Triclinic MgFeTi2O6 from first principles

The starting structure is that of MnNiTi2O6 (R3), with Mn replaced by Fe, and Ni replaced by Mg.

Method
VASP relaxed the atoms and the lattice in PBE+U, with PBE PAW potentials (O, Mg, Ti_pv, Fe_pv), a 520 eV cutoff, Gaussian smearing of 0.05 eV, U = 5.3 eV on Fe d and 5×4×3 k-points along the computed cell's own vectors. r2SCAN was run once at that geometry, with no U, from the same starting spins. The spins are collinear and spin–orbit coupling is left out, so no moment has an orbital part. An atom's moment is the part within a sphere round it, so the atoms' moments needn't add up to the cell's. In a test, such moments on V to Ni lay typically 0.2 to 0.4 μB from measured ordered moments. In a test, a search of spin orders like the one below ended with antiparallel spins for three in four known antiferromagnets, and with parallel ones for seven in eight ferromagnets.

Computing times, on virtual CPUs of a shared Intel Xeon server
Method | k-points | Work | Runs | Total CPU time
PBE+U (VASP) | 5×4×3 | 1 cell of 20 atoms, relaxed | 10 | 8.2 h
r2SCAN (VASP) | 5×4×3 | 1 cell of 20 atoms, fixed geometry | 1 | 58 min
A total includes any relaxation, mostly from another method's geometry, and further runs for band edges, spin states, other properties or references, whose cells and meshes can differ.

The PBE+U formation energy is against the pure elements, each relaxed by the same method but with no U on Fe. It includes the fitted corrections of Wang et al. (2021) that the Materials Project uses: −0.687 eV for each O and −2.256 eV for each Fe. In a test on known compounds, such values lay typically 0.05 eV per atom from measured enthalpies, and over 0.18 in one case of ten. It doesn't show whether the crystal is stable against other compounds.

Results
Net spin moment of the 20-atom cell: PBE+U gives 0.00 μB, r2SCAN gives 0.01 μB
Formation energy: PBE+U gives −3.057 eV/atom
Volume: PBE+U gives 10.73 Å³ per atom

In PBE+U the state given has antiparallel spins that cancel, and a gap at the computed k-points. Its spins started with sizes of 5 μB on Fe. The cell was doubled to hold this order. The crystal was first relaxed from a start with parallel spins, and two other patterns of signs were then tried at that geometry. The lower lay 47 meV per atom of Fe below the first state, so it was relaxed in its turn and is the one given. The first had parallel spins, with a net moment of 8.00 μB for this cell. An order that wasn't tried may lie lower. The relaxation kept the symmetry of the atoms and their starting spins. Any distortions of under 0.02 Å were then averaged out. The crystal started in the space group R3 and ended in P1. That change may belong to this one state at 0 K, and need not be seen in a sample.

Structure
The crystal is triclinic (P1). Its 20-atom cell in extended XYZ format, in Å:
20
Lattice="2.5718 -4.4532 -0.0037 -2.585 -1.4959 -4.7453 5.0743 2.9249 -4.672" pbc="T T T"
O 3.515 -2.897 -5.937
O 3.214 -2.908 -1.233
O 0.84 -1.736 -5.959
O 1.569 -0.104 -3.455
O 1.779 -0.103 -8.167
O 4.244 -1.345 -3.485
O 0.985 -1.385 -1.227
O 3.172 0.033 -5.939
O 5.956 -1.752 -5.924
O 4.099 -1.616 -8.165
O 1.821 -3.044 -3.46
O -0.871 -1.329 -3.519
Mg 2.536 1.451 -4.4
Mg -0.008 -2.986 -4.438
Ti 2.506 1.439 -7.378
Ti 2.564 -4.453 -2.052
Ti 2.547 -1.503 -2.671
Ti 2.522 -1.511 -6.758
Fe 2.538 -4.467 -5.032
Fe 5.082 -0.03 -4.994

Spin moments in μB, in the same order of atoms:
PBE+U: 0.01 0.01 0.01 0.01 −0.01 −0.02 −0.01 −0.01 −0.01 −0.01 0.01 0.02 0.00 0.00 −0.01 −0.02 0.01 0.02 3.73 −3.73
r2SCAN: 0.04 0.02 0.03 0.02 −0.03 −0.04 −0.04 −0.02 −0.03 −0.02 0.03 0.04 0.00 0.00 0.00 −0.04 0.00 0.04 3.63 −3.63